Relaxed structures: C4H11NO2S

In C4H11NO2S, every S atom was replaced by Se or Te. Each began in the structure of C4H11NO2S, and the atoms and the lattice relaxed within its symmetry.

C4H11NO2S (Pmn21), relaxed in HSE06+D3 (VASP):
{"group": "Pmn2_1", "cell": {"a": 7.74, "b": 6.557, "c": 6.371}, "sites": [["C", "2a", 0, 0.7794, 0.9679], ["C", "2a", 0, 0.8042, 0.7299], ["C", "4b", 0.1613, 0.8729, 0.0646], ["H", "2a", 0, 0.967, 0.6945], ["H", "4b", 0.1121, 0.505, 0.3414], ["H", "4b", 0.1149, 0.7368, 0.6596], ["H", "4b", 0.1584, 0.0365, 0.0342], ["H", "4b", 0.1656, 0.8514, 0.2341], ["H", "4b", 0.2208, 0.1893, 0.4967], ["N", "2a", 0, 0.4685, 0.2668], ["O", "4b", 0.1584, 0.4259, 0.9389], ["S", "2a", 0, 0.5086, 0.0188]]}

C4H11NO2S (Pmn21), relaxed in rVV10 (our DFT code):
{"group": "Pmn2_1", "cell": {"a": 7.795, "b": 6.517, "c": 6.357}, "sites": [["C", "2a", 0, 0.7826, 0.9667], ["C", "2a", 0, 0.8061, 0.7262], ["C", "4b", 0.1619, 0.8754, 0.0648], ["H", "2a", 0, 0.9709, 0.6897], ["H", "4b", 0.1117, 0.5034, 0.3469], ["H", "4b", 0.115, 0.7374, 0.656], ["H", "4b", 0.1601, 0.0412, 0.0338], ["H", "4b", 0.166, 0.8534, 0.2357], ["H", "4b", 0.2206, 0.1888, 0.4962], ["N", "2a", 0, 0.458, 0.274], ["O", "4b", 0.161, 0.4166, 0.9374], ["S", "2a", 0, 0.5025, 0.0189]]}

C4H11NO2S (Pmn21), relaxed in r2SCAN+D3(BJ) (our DFT code):
{"group": "Pmn2_1", "cell": {"a": 7.809, "b": 6.521, "c": 6.303}, "sites": [["C", "2a", 0, 0.7816, 0.9676], ["C", "2a", 0, 0.8072, 0.7267], ["C", "4b", 0.1603, 0.8743, 0.0661], ["H", "2a", 0, 0.971, 0.6918], ["H", "4b", 0.1107, 0.5047, 0.3443], ["H", "4b", 0.114, 0.7394, 0.6561], ["H", "4b", 0.158, 0.0389, 0.0356], ["H", "4b", 0.1642, 0.8518, 0.2372], ["H", "4b", 0.2232, 0.1891, 0.4971], ["N", "2a", 0, 0.4632, 0.2702], ["O", "4b", 0.1586, 0.4234, 0.9353], ["S", "2a", 0, 0.5068, 0.0172]]}

C4H11NO2Se (Pmn21), relaxed in rVV10 (our DFT code):
{"group": "Pmn2_1", "cell": {"a": 7.88, "b": 6.669, "c": 6.436}, "sites": [["C", "2a", 0, 0.8065, 0.9594], ["C", "2a", 0, 0.8145, 0.7236], ["C", "4b", 0.1612, 0.8842, 0.0591], ["H", "2a", 0, 0.9743, 0.6797], ["H", "4b", 0.1091, 0.4947, 0.367], ["H", "4b", 0.1141, 0.7451, 0.6572], ["H", "4b", 0.1635, 0.8599, 0.2277], ["H", "4b", 0.1646, 0.0473, 0.0308], ["H", "4b", 0.2244, 0.1823, 0.4905], ["N", "2a", 0, 0.4327, 0.303], ["O", "4b", 0.1771, 0.3893, 0.9322], ["Se", "2a", 0, 0.4937, 0.0225]]}

C4H11NO2Se (Pmn21), relaxed in r2SCAN+D3(BJ) (our DFT code):
{"group": "Pmn2_1", "cell": {"a": 7.935, "b": 6.628, "c": 6.308}, "sites": [["C", "2a", 0, 0.8014, 0.9619], ["C", "2a", 0, 0.8167, 0.7222], ["C", "4b", 0.1587, 0.8829, 0.0628], ["H", "2a", 0, 0.9772, 0.6824], ["H", "4b", 0.108, 0.4964, 0.3641], ["H", "4b", 0.1125, 0.7484, 0.6536], ["H", "4b", 0.1605, 0.0454, 0.0338], ["H", "4b", 0.1609, 0.8586, 0.2335], ["H", "4b", 0.228, 0.1829, 0.4938], ["N", "2a", 0, 0.44, 0.2967], ["O", "4b", 0.1725, 0.401, 0.926], ["Se", "2a", 0, 0.5002, 0.0185]]}

C4H11NO2Te (Pmn21), relaxed in rVV10 (our DFT code):
{"group": "Pmn2_1", "cell": {"a": 8.072, "b": 6.975, "c": 6.186}, "sites": [["C", "2a", 0, 0.8294, 0.951], ["C", "2a", 0, 0.831, 0.7065], ["C", "4b", 0.1574, 0.901, 0.0546], ["H", "2a", 0, 0.9834, 0.6574], ["H", "4b", 0.1055, 0.4785, 0.4112], ["H", "4b", 0.1116, 0.7641, 0.6382], ["H", "4b", 0.1589, 0.8795, 0.2301], ["H", "4b", 0.1625, 0.057, 0.0226], ["H", "4b", 0.2311, 0.1646, 0.4849], ["N", "2a", 0, 0.4163, 0.3446], ["O", "4b", 0.1887, 0.3796, 0.9225], ["Te", "2a", 0, 0.4959, 0.0294]]}

C4H11NO2Te (Pmn21), relaxed in r2SCAN+D3(BJ) (our DFT code) (doubtful: it relaxed to a cell whose proportions differ from the given one's by over 8%):
{"group": "Pmn2_1", "cell": {"a": 8.1, "b": 6.924, "c": 6.073}, "sites": [["C", "2a", 0, 0.8212, 0.9553], ["C", "2a", 0, 0.8308, 0.7065], ["C", "4b", 0.1555, 0.8985, 0.0593], ["H", "2a", 0, 0.9842, 0.6623], ["H", "4b", 0.105, 0.4784, 0.4069], ["H", "4b", 0.1103, 0.7649, 0.6357], ["H", "4b", 0.1575, 0.8774, 0.2368], ["H", "4b", 0.1582, 0.0541, 0.026], ["H", "4b", 0.2334, 0.1658, 0.4893], ["N", "2a", 0, 0.4215, 0.3365], ["O", "4b", 0.1847, 0.3928, 0.9121], ["Te", "2a", 0, 0.5021, 0.0242]]}

C4H11NO2Se (Pmn21), held on the lattice of C4H11NO2S, relaxed in HSE06+D3 (VASP):
{"group": "Pmn2_1", "cell": {"a": 7.754, "b": 6.557, "c": 6.349}, "sites": [["C", "2a", 0, 0.7981, 0.9623], ["C", "2a", 0, 0.8132, 0.7245], ["C", "4b", 0.1618, 0.8825, 0.0618], ["H", "2a", 0, 0.9752, 0.6845], ["H", "4b", 0.111, 0.4969, 0.3616], ["H", "4b", 0.1149, 0.7442, 0.6561], ["H", "4b", 0.1629, 0.0464, 0.0312], ["H", "4b", 0.1641, 0.86, 0.2316], ["H", "4b", 0.2217, 0.1835, 0.4944], ["N", "2a", 0, 0.4417, 0.2942], ["O", "4b", 0.1757, 0.3982, 0.9287], ["Se", "2a", 0, 0.4994, 0.0206]]}

C4H11NO2Se (Pmn21), held on the lattice of C4H11NO2S, relaxed in rVV10 (our DFT code):
{"group": "Pmn2_1", "cell": {"a": 7.795, "b": 6.517, "c": 6.357}, "sites": [["C", "2a", 0, 0.8103, 0.9598], ["C", "2a", 0, 0.8186, 0.7212], ["C", "4b", 0.1625, 0.8896, 0.0611], ["H", "2a", 0, 0.982, 0.6767], ["H", "4b", 0.1102, 0.4894, 0.3688], ["H", "4b", 0.1152, 0.7473, 0.6541], ["H", "4b", 0.1638, 0.8658, 0.2318], ["H", "4b", 0.1665, 0.0559, 0.0311], ["H", "4b", 0.2216, 0.1793, 0.493], ["N", "2a", 0, 0.4257, 0.3038], ["O", "4b", 0.1787, 0.3878, 0.927], ["Se", "2a", 0, 0.4929, 0.0214]]}

C4H11NO2Se (Pmn21), held on the lattice of C4H11NO2S, relaxed in r2SCAN+D3(BJ) (our DFT code):
{"group": "Pmn2_1", "cell": {"a": 7.803, "b": 6.521, "c": 6.313}, "sites": [["C", "2a", 0, 0.8033, 0.9622], ["C", "2a", 0, 0.8178, 0.7227], ["C", "4b", 0.1611, 0.8862, 0.063], ["H", "2a", 0, 0.9808, 0.6824], ["H", "4b", 0.1097, 0.4936, 0.3633], ["H", "4b", 0.1143, 0.7481, 0.6545], ["H", "4b", 0.1627, 0.8627, 0.2337], ["H", "4b", 0.1632, 0.051, 0.0327], ["H", "4b", 0.2236, 0.1812, 0.495], ["N", "2a", 0, 0.4355, 0.2961], ["O", "4b", 0.175, 0.3978, 0.9252], ["Se", "2a", 0, 0.4984, 0.019]]}
